Relaxed structures: Mo4Ru5Al

In Mo4Ru5Al, every Mo atom was replaced by Ti or Nb. Each began in the structure of Mo4Ru5Al, and the atoms and the lattice relaxed within its symmetry.

Nb4Ru5Al (P4/mmm), unstable to distortion according to a learned potential, relaxed in PBEsol (GPAW):
{"group": "P4/mmm", "cell": {"a": 3.055, "c": 16.089}, "sites": [["Al", "1b", 0, 0, 0.5], ["Nb", "2g", 0, 0, 0.104], ["Nb", "2g", 0, 0, 0.3097], ["Ru", "1c", 0.5, 0.5, 0], ["Ru", "2h", 0.5, 0.5, 0.2106], ["Ru", "2h", 0.5, 0.5, 0.4068]]}

Nb4Ru5Al (P4/mmm), held on the lattice of Mo4Ru5Al, relaxed in r2SCAN (VASP):
{"group": "P4/mmm", "cell": {"a": 2.826, "c": 17.99}, "sites": [["Al", "1b", 0, 0, 0.5], ["Nb", "2g", 0, 0, 0.1044], ["Nb", "2g", 0, 0, 0.3121], ["Ru", "1c", 0.5, 0.5, 0], ["Ru", "2h", 0.5, 0.5, 0.2081], ["Ru", "2h", 0.5, 0.5, 0.4123]]}

Nb4Ru5Al (P4/mmm), held on the lattice of Mo4Ru5Al, relaxed in PBEsol (GPAW):
{"group": "P4/mmm", "cell": {"a": 2.795, "c": 18.076}, "sites": [["Al", "1b", 0, 0, 0.5], ["Nb", "2g", 0, 0, 0.1038], ["Nb", "2g", 0, 0, 0.311], ["Ru", "1c", 0.5, 0.5, 0], ["Ru", "2h", 0.5, 0.5, 0.2073], ["Ru", "2h", 0.5, 0.5, 0.4115]]}
